Relaxed structures: W3MoC4

Films of W3MoC4 with (11-20) faces were cut to different thicknesses. Each has the bulk's composition, and bare surfaces. The in-plane lattice was held at the bulk's, and all atoms relaxed.

W3MoC4 (P-6m2), relaxed in PBEsol:
{"group": "P-6m2", "cell": {"a": 2.897, "c": 11.29}, "sites": [["C", "2h", "1/3", "2/3", 0.1246], ["C", "2h", "1/3", "2/3", 0.3748], ["Mo", "1a", 0, 0, 0], ["W", "1b", 0, 0, 0.5], ["W", "2g", 0, 0, 0.2494]]}

The (11-20) surface of W3MoC4 (P-6m2), 4.3 Å film, relaxed in r2SCAN:
24
Lattice="11.3265 0 0 0 5.0434 0 0 0 15.8968" pbc="T T F"
C 1.411 0.948 6.644
C 4.247 0.935 6.634
C 7.079 0.935 6.634
C 9.916 0.948 6.644
Mo 0 2.423 6.589
W 2.831 2.405 6.606
W 5.663 2.41 6.605
W 8.496 2.405 6.606
C 1.42 3.394 7.948
C 4.248 3.39 7.948
C 7.078 3.39 7.948
C 9.906 3.394 7.948
Mo 0 5.033 7.948
W 2.827 5.033 7.948
W 5.663 5.035 7.948
W 8.5 5.033 7.948
C 1.411 0.948 9.253
C 4.247 0.935 9.263
C 7.079 0.935 9.263
C 9.916 0.948 9.253
Mo 0 2.423 9.308
W 2.831 2.405 9.291
W 5.663 2.41 9.292
W 8.496 2.405 9.291

The (11-20) surface of W3MoC4 (P-6m2), 4.3 Å film, relaxed in PBEsol:
24
Lattice="11.2896 0 0 0 5.0173 0 0 0 15.8968" pbc="T T F"
C 4.232 0.929 6.64
C 7.058 0.929 6.64
Mo 0 2.418 6.596
W 2.821 2.399 6.609
W 5.645 2.401 6.607
W 8.469 2.399 6.609
C 1.403 0.944 6.654
C 9.887 0.944 6.654
C 1.409 3.368 7.948
C 4.234 3.363 7.948
C 7.055 3.363 7.948
C 9.88 3.368 7.948
Mo 0 5.007 7.948
W 2.816 5.004 7.948
W 5.645 5.007 7.948
W 8.474 5.004 7.948
C 1.403 0.944 9.242
C 9.887 0.944 9.242
C 4.232 0.929 9.257
C 7.058 0.929 9.257
Mo 0 2.418 9.301
W 2.821 2.399 9.288
W 5.645 2.401 9.289
W 8.469 2.399 9.288

The (11-20) surface of W3MoC4 (P-6m2), 5.8 Å film, relaxed in r2SCAN:
32
Lattice="11.3265 0 0 0 5.0434 0 0 0 17.3452" pbc="T T F"
Mo 0 2.412 6.596
W 2.833 2.402 6.613
W 5.663 2.405 6.612
W 8.493 2.402 6.613
C 4.247 0.945 6.651
C 7.079 0.945 6.651
C 1.414 0.956 6.652
C 9.912 0.956 6.652
C 1.418 3.376 7.924
C 4.247 3.375 7.921
C 7.079 3.375 7.921
C 9.908 3.376 7.924
Mo 0 5.039 7.946
W 2.826 5.036 7.936
W 5.663 5.035 7.934
W 8.501 5.036 7.936
C 1.418 0.854 9.422
C 4.247 0.854 9.424
C 7.079 0.854 9.424
C 9.908 0.854 9.422
Mo 0 2.517 9.399
W 2.826 2.515 9.409
W 5.663 2.514 9.411
W 8.501 2.515 9.409
C 1.414 3.477 10.693
C 4.247 3.467 10.694
C 7.079 3.467 10.694
C 9.912 3.477 10.693
Mo 0 4.934 10.75
W 2.833 4.923 10.733
W 5.663 4.926 10.733
W 8.493 4.923 10.733

The (11-20) surface of W3MoC4 (P-6m2), 5.8 Å film, relaxed in PBEsol:
32
Lattice="11.2896 0 0 0 5.0173 0 0 0 17.3452" pbc="T T F"
Mo 0 2.407 6.607
W 2.822 2.398 6.618
W 5.645 2.4 6.616
W 8.467 2.398 6.618
C 4.232 0.941 6.657
C 7.057 0.941 6.657
C 1.406 0.952 6.663
C 9.884 0.952 6.663
C 1.41 3.352 7.936
C 4.234 3.35 7.934
C 7.056 3.35 7.934
C 9.88 3.352 7.936
Mo 0 5.012 7.949
W 2.816 5.008 7.936
W 5.645 5.008 7.935
W 8.474 5.008 7.936
C 1.41 0.843 9.409
C 4.234 0.841 9.411
C 7.056 0.841 9.411
C 9.88 0.843 9.409
Mo 0 2.503 9.396
W 2.816 2.499 9.409
W 5.645 2.5 9.41
W 8.474 2.499 9.409
C 4.232 3.45 10.689
C 7.057 3.45 10.689
C 1.406 3.46 10.682
C 9.884 3.46 10.682
Mo 0 4.916 10.738
W 2.822 4.907 10.727
W 5.645 4.909 10.729
W 8.467 4.907 10.727

The (11-20) surface of W3MoC4 (P-6m2), 7.2 Å film, relaxed in r2SCAN:
40
Lattice="11.3265 0 0 0 5.0434 0 0 0 18.7936" pbc="T T F"
C 1.412 0.963 6.646
C 4.247 0.952 6.646
C 7.08 0.952 6.646
C 9.915 0.963 6.646
Mo 0 2.427 6.58
W 2.833 2.415 6.598
W 5.663 2.416 6.598
W 8.494 2.415 6.598
C 1.417 3.372 7.928
C 4.247 3.371 7.928
C 7.079 3.371 7.928
C 9.91 3.372 7.928
Mo 0 5.034 7.948
W 2.827 5.033 7.938
W 5.663 5.032 7.938
W 8.5 5.033 7.938
C 1.421 0.828 9.397
C 4.245 0.824 9.397
C 7.081 0.824 9.397
C 9.906 0.828 9.397
Mo 0 2.513 9.397
W 2.825 2.512 9.397
W 5.663 2.513 9.397
W 8.501 2.512 9.397
Mo 0 5.034 10.845
C 1.417 3.372 10.865
C 4.247 3.371 10.865
C 7.079 3.371 10.865
C 9.91 3.372 10.865
W 2.827 5.033 10.855
W 5.663 5.032 10.855
W 8.5 5.033 10.855
C 1.412 0.963 12.148
C 4.247 0.952 12.148
C 7.08 0.952 12.148
C 9.915 0.963 12.148
Mo 0 2.427 12.214
W 2.833 2.415 12.196
W 5.663 2.416 12.196
W 8.494 2.415 12.196

The (11-20) surface of W3MoC4 (P-6m2), 7.2 Å film, relaxed in PBEsol:
40
Lattice="11.2896 0 0 0 5.0173 0 0 0 18.7936" pbc="T T F"
Mo 0 2.421 6.595
W 2.822 2.409 6.607
W 5.645 2.41 6.606
W 8.467 2.409 6.607
C 4.232 0.947 6.656
C 7.058 0.947 6.656
C 1.403 0.96 6.664
C 9.887 0.96 6.664
C 1.409 3.35 7.941
C 4.233 3.349 7.939
C 7.056 3.349 7.939
C 9.881 3.35 7.941
W 2.816 5.007 7.943
W 5.645 5.007 7.942
W 8.473 5.007 7.943
Mo 0 5.008 7.956
C 1.412 0.82 9.397
C 4.231 0.817 9.397
C 7.059 0.817 9.397
C 9.877 0.82 9.397
Mo 0 2.497 9.397
W 2.816 2.496 9.397
W 5.645 2.497 9.397
W 8.474 2.496 9.397
Mo 0 5.008 10.838
C 1.409 3.35 10.853
C 4.233 3.349 10.854
C 7.056 3.349 10.854
C 9.881 3.35 10.853
W 2.816 5.007 10.85
W 5.645 5.007 10.851
W 8.473 5.007 10.85
C 4.232 0.947 12.138
C 7.058 0.947 12.138
C 1.403 0.96 12.129
C 9.887 0.96 12.129
Mo 0 2.421 12.198
W 2.822 2.409 12.186
W 5.645 2.41 12.188
W 8.467 2.409 12.186
